Relaxed structures: Ti3WZn2

In Ti3WZn2, one Zn atom in 8 was replaced by Ga, Au or Hg. All runs used one cell of 24 atoms, in which the atoms and the lattice relaxed.

Ti3WZn2 (P4/mmm), relaxed in PBEsol:
{"group": "P4/mmm", "cell": {"a": 3.172, "c": 9.098}, "sites": [["Ti", "1a", 0, 0, 0], ["Ti", "2g", 0, 0, 0.3385], ["W", "1d", 0.5, 0.5, 0.5], ["Zn", "2h", 0.5, 0.5, 0.1671]]}

Ti3WZn2 (P4/mmm), relaxed in r2SCAN+rVV10:
{"group": "P4/mmm", "cell": {"a": 3.179, "c": 9.184}, "sites": [["Ti", "1a", 0, 0, 0], ["Ti", "2g", 0, 0, 0.3385], ["W", "1d", 0.5, 0.5, 0.5], ["Zn", "2h", 0.5, 0.5, 0.1675]]}

Ti3WZn2 (P4/mmm), relaxed in HSE06:
{"group": "P4/mmm", "cell": {"a": 3.179, "c": 9.353}, "sites": [["Ti", "1a", 0, 0, 0], ["Ti", "2g", 0, 0, 0.3412], ["W", "1d", 0.5, 0.5, 0.5], ["Zn", "2h", 0.5, 0.5, 0.1686]]}

Ti3WZn2 (P4/mmm), relaxed in HSEsol:
{"group": "P4/mmm", "cell": {"a": 3.155, "c": 9.227}, "sites": [["Ti", "1a", 0, 0, 0], ["Ti", "2g", 0, 0, 0.3401], ["W", "1d", 0.5, 0.5, 0.5], ["Zn", "2h", 0.5, 0.5, 0.1679]]}

Ga substituting for Zn in Ti3WZn2 (P4/mmm), 1 in 8, relaxed in r2SCAN:
{"group": "I4mm", "cell": {"a": 6.376, "c": 18.474}, "sites": [["Ga", "2a", 0, 0, 0.3352], ["Ti", "8c", 0.2484, 0.2484, 0.9196], ["Ti", "8c", 0.2491, 0.2491, 0.7499], ["Ti", "8c", 0.2494, 0.2494, 0.5807], ["W", "2a", 0, 0, 0.0005], ["W", "2a", 0, 0, 0.4989], ["W", "4b", 0, 0.5, 0.5], ["Zn", "2a", 0, 0, 0.1648], ["Zn", "2a", 0, 0, 0.6653], ["Zn", "2a", 0, 0, 0.834], ["Zn", "4b", 0, 0.5, 0.1661], ["Zn", "4b", 0, 0.5, 0.3343]]}

Ga substituting for Zn in Ti3WZn2 (P4/mmm), 1 in 8, relaxed in PBEsol:
{"group": "I4mm", "cell": {"a": 6.349, "c": 18.204}, "sites": [["Ga", "2a", 0, 0, 0.3347], ["Ti", "8c", 0.2487, 0.2487, 0.9194], ["Ti", "8c", 0.249, 0.249, 0.7499], ["Ti", "8c", 0.2496, 0.2496, 0.5808], ["W", "2a", 0, 0, 0.0004], ["W", "2a", 0, 0, 0.4991], ["W", "4b", 0, 0.5, 0.5], ["Zn", "2a", 0, 0, 0.1654], ["Zn", "2a", 0, 0, 0.6655], ["Zn", "2a", 0, 0, 0.8338], ["Zn", "4b", 0, 0.5, 0.1664], ["Zn", "4b", 0, 0.5, 0.3339]]}

Ga substituting for Zn in Ti3WZn2 (P4/mmm), 1 in 8, relaxed in r2SCAN+rVV10:
{"group": "I4mm", "cell": {"a": 6.361, "c": 18.381}, "sites": [["Ga", "2a", 0, 0, 0.3349], ["Ti", "8c", 0.2485, 0.2485, 0.9194], ["Ti", "8c", 0.249, 0.249, 0.7499], ["Ti", "8c", 0.2494, 0.2494, 0.5809], ["W", "2a", 0, 0, 0.0005], ["W", "2a", 0, 0, 0.499], ["W", "4b", 0, 0.5, 0.4999], ["Zn", "2a", 0, 0, 0.165], ["Zn", "2a", 0, 0, 0.6654], ["Zn", "2a", 0, 0, 0.8339], ["Zn", "4b", 0, 0.5, 0.1662], ["Zn", "4b", 0, 0.5, 0.3341]]}

Ga substituting for Zn in Ti3WZn2 (P4/mmm), 1 in 8, relaxed in HSE06:
{"group": "I4mm", "cell": {"a": 6.364, "c": 18.66}, "sites": [["Ga", "2a", 0, 0, 0.3357], ["Ti", "8c", 0.2482, 0.2482, 0.9206], ["Ti", "8c", 0.2492, 0.2492, 0.5796], ["Ti", "8c", 0.2493, 0.2493, 0.7499], ["W", "2a", 0, 0, 0.0005], ["W", "2a", 0, 0, 0.4987], ["W", "4b", 0, 0.5, 0.4999], ["Zn", "2a", 0, 0, 0.1644], ["Zn", "2a", 0, 0, 0.6652], ["Zn", "2a", 0, 0, 0.8343], ["Zn", "4b", 0, 0.5, 0.1657], ["Zn", "4b", 0, 0.5, 0.3347]]}

Ga substituting for Zn in Ti3WZn2 (P4/mmm), 1 in 8, relaxed in HSEsol:
{"group": "I4mm", "cell": {"a": 6.316, "c": 18.422}, "sites": [["Ga", "2a", 0, 0, 0.3354], ["Ti", "8c", 0.2483, 0.2483, 0.9202], ["Ti", "8c", 0.249, 0.249, 0.7499], ["Ti", "8c", 0.2493, 0.2493, 0.5801], ["W", "2a", 0, 0, 0.0005], ["W", "2a", 0, 0, 0.4987], ["W", "4b", 0, 0.5, 0.4999], ["Zn", "2a", 0, 0, 0.1648], ["Zn", "2a", 0, 0, 0.6652], ["Zn", "2a", 0, 0, 0.8341], ["Zn", "4b", 0, 0.5, 0.166], ["Zn", "4b", 0, 0.5, 0.3344]]}

Au substituting for Zn in Ti3WZn2 (P4/mmm), 1 in 8, relaxed in r2SCAN:
{"group": "I4mm", "cell": {"a": 6.38, "c": 18.568}, "sites": [["Au", "2a", 0, 0, 0.3291], ["Ti", "8c", 0.2431, 0.2431, 0.7487], ["Ti", "8c", 0.2481, 0.2481, 0.9208], ["Ti", "8c", 0.25, 0.25, 0.081], ["W", "2a", 0, 0, 0.0006], ["W", "2a", 0, 0, 0.501], ["W", "4b", 0, 0.5, 0.0002], ["Zn", "2a", 0, 0, 0.1672], ["Zn", "2a", 0, 0, 0.6632], ["Zn", "2a", 0, 0, 0.8366], ["Zn", "4b", 0, 0.5, 0.1652], ["Zn", "4b", 0, 0.5, 0.3348]]}

Au substituting for Zn in Ti3WZn2 (P4/mmm), 1 in 8, relaxed in PBEsol:
{"group": "I4mm", "cell": {"a": 6.349, "c": 18.31}, "sites": [["Au", "2a", 0, 0, 0.3287], ["Ti", "8c", 0.2425, 0.2425, 0.7486], ["Ti", "8c", 0.2482, 0.2482, 0.9207], ["Ti", "8c", 0.2498, 0.2498, 0.0811], ["W", "2a", 0, 0, 0.0005], ["W", "2a", 0, 0, 0.5009], ["W", "4b", 0, 0.5, 0.0003], ["Zn", "2a", 0, 0, 0.168], ["Zn", "2a", 0, 0, 0.6629], ["Zn", "2a", 0, 0, 0.8366], ["Zn", "4b", 0, 0.5, 0.1656], ["Zn", "4b", 0, 0.5, 0.3343]]}

Au substituting for Zn in Ti3WZn2 (P4/mmm), 1 in 8, relaxed in r2SCAN+rVV10:
{"group": "I4mm", "cell": {"a": 6.365, "c": 18.466}, "sites": [["Au", "2a", 0, 0, 0.3291], ["Ti", "8c", 0.243, 0.243, 0.7487], ["Ti", "8c", 0.2481, 0.2481, 0.9206], ["Ti", "8c", 0.25, 0.25, 0.0812], ["W", "2a", 0, 0, 0.0006], ["W", "2a", 0, 0, 0.5009], ["W", "4b", 0, 0.5, 0.0002], ["Zn", "2a", 0, 0, 0.1673], ["Zn", "2a", 0, 0, 0.6632], ["Zn", "2a", 0, 0, 0.8365], ["Zn", "4b", 0, 0.5, 0.1653], ["Zn", "4b", 0, 0.5, 0.3346]]}

Au substituting for Zn in Ti3WZn2 (P4/mmm), 1 in 8, relaxed in HSE06:
{"group": "I4mm", "cell": {"a": 6.359, "c": 18.81}, "sites": [["Au", "2a", 0, 0, 0.3296], ["Ti", "8c", 0.2434, 0.2434, 0.7488], ["Ti", "8c", 0.2482, 0.2482, 0.9218], ["Ti", "8c", 0.2499, 0.2499, 0.5797], ["W", "2a", 0, 0, 0.0007], ["W", "2a", 0, 0, 0.5008], ["W", "4b", 0, 0.5, 0.0001], ["Zn", "2a", 0, 0, 0.1664], ["Zn", "2a", 0, 0, 0.6637], ["Zn", "2a", 0, 0, 0.8368], ["Zn", "4b", 0, 0.5, 0.165], ["Zn", "4b", 0, 0.5, 0.3353]]}

Au substituting for Zn in Ti3WZn2 (P4/mmm), 1 in 8, relaxed in HSEsol:
{"group": "I4mm", "cell": {"a": 6.312, "c": 18.559}, "sites": [["Au", "2a", 0, 0, 0.3293], ["Ti", "8c", 0.243, 0.243, 0.7487], ["Ti", "8c", 0.248, 0.248, 0.9213], ["Ti", "8c", 0.2499, 0.2499, 0.5803], ["W", "2a", 0, 0, 0.0007], ["W", "2a", 0, 0, 0.5008], ["W", "4b", 0, 0.5, 0.0001], ["Zn", "2a", 0, 0, 0.1671], ["Zn", "2a", 0, 0, 0.6635], ["Zn", "2a", 0, 0, 0.8366], ["Zn", "4b", 0, 0.5, 0.1652], ["Zn", "4b", 0, 0.5, 0.335]]}

Hg substituting for Zn in Ti3WZn2 (P4/mmm), 1 in 8, relaxed in r2SCAN:
{"group": "I4mm", "cell": {"a": 6.393, "c": 18.671}, "sites": [["Hg", "2a", 0, 0, 0.3295], ["Ti", "8c", 0.2381, 0.2381, 0.7478], ["Ti", "8c", 0.2469, 0.2469, 0.9219], ["Ti", "8c", 0.2496, 0.2496, 0.0808], ["W", "2a", 0, 0, 0.0011], ["W", "2a", 0, 0, 0.5016], ["W", "4b", 0, 0.5, 0.0004], ["Zn", "2a", 0, 0, 0.1672], ["Zn", "2a", 0, 0, 0.6607], ["Zn", "2a", 0, 0, 0.8381], ["Zn", "4b", 0, 0.5, 0.1652], ["Zn", "4b", 0, 0.5, 0.3344]]}

Hg substituting for Zn in Ti3WZn2 (P4/mmm), 1 in 8, relaxed in PBEsol:
{"group": "I4mm", "cell": {"a": 6.362, "c": 18.409}, "sites": [["Hg", "2a", 0, 0, 0.329], ["Ti", "8c", 0.2379, 0.2379, 0.7478], ["Ti", "8c", 0.2471, 0.2471, 0.9218], ["Ti", "8c", 0.2495, 0.2495, 0.0809], ["W", "2a", 0, 0, 0.0011], ["W", "2a", 0, 0, 0.5015], ["W", "4b", 0, 0.5, 0.0005], ["Zn", "2a", 0, 0, 0.1679], ["Zn", "2a", 0, 0, 0.6605], ["Zn", "2a", 0, 0, 0.838], ["Zn", "4b", 0, 0.5, 0.1656], ["Zn", "4b", 0, 0.5, 0.334]]}

Hg substituting for Zn in Ti3WZn2 (P4/mmm), 1 in 8, relaxed in r2SCAN+rVV10:
{"group": "I4mm", "cell": {"a": 6.374, "c": 18.585}, "sites": [["Hg", "2a", 0, 0, 0.3296], ["Ti", "8c", 0.2384, 0.2384, 0.7478], ["Ti", "8c", 0.2468, 0.2468, 0.9217], ["Ti", "8c", 0.2496, 0.2496, 0.081], ["W", "2a", 0, 0, 0.0012], ["W", "2a", 0, 0, 0.5014], ["W", "4b", 0, 0.5, 0.0004], ["Zn", "2a", 0, 0, 0.1673], ["Zn", "2a", 0, 0, 0.6608], ["Zn", "2a", 0, 0, 0.8378], ["Zn", "4b", 0, 0.5, 0.1653], ["Zn", "4b", 0, 0.5, 0.3343]]}

Hg substituting for Zn in Ti3WZn2 (P4/mmm), 1 in 8, relaxed in HSE06:
{"group": "I4mm", "cell": {"a": 6.371, "c": 18.913}, "sites": [["Hg", "2a", 0, 0, 0.3297], ["Ti", "8c", 0.2369, 0.2369, 0.7478], ["Ti", "8c", 0.247, 0.247, 0.923], ["Ti", "8c", 0.2497, 0.2497, 0.0796], ["W", "2a", 0, 0, 0.0011], ["W", "2a", 0, 0, 0.5015], ["W", "4b", 0, 0.5, 0.0003], ["Zn", "2a", 0, 0, 0.1668], ["Zn", "2a", 0, 0, 0.6604], ["Zn", "2a", 0, 0, 0.8388], ["Zn", "4b", 0, 0.5, 0.165], ["Zn", "4b", 0, 0.5, 0.3346]]}

Hg substituting for Zn in Ti3WZn2 (P4/mmm), 1 in 8, relaxed in HSEsol:
{"group": "I4mm", "cell": {"a": 6.324, "c": 18.659}, "sites": [["Hg", "2a", 0, 0, 0.3295], ["Ti", "8c", 0.2371, 0.2371, 0.7478], ["Ti", "8c", 0.2468, 0.2468, 0.9225], ["Ti", "8c", 0.2497, 0.2497, 0.0801], ["W", "2a", 0, 0, 0.0011], ["W", "2a", 0, 0, 0.5014], ["W", "4b", 0, 0.5, 0.0003], ["Zn", "2a", 0, 0, 0.1673], ["Zn", "2a", 0, 0, 0.6605], ["Zn", "2a", 0, 0, 0.8385], ["Zn", "4b", 0, 0.5, 0.1653], ["Zn", "4b", 0, 0.5, 0.3344]]}
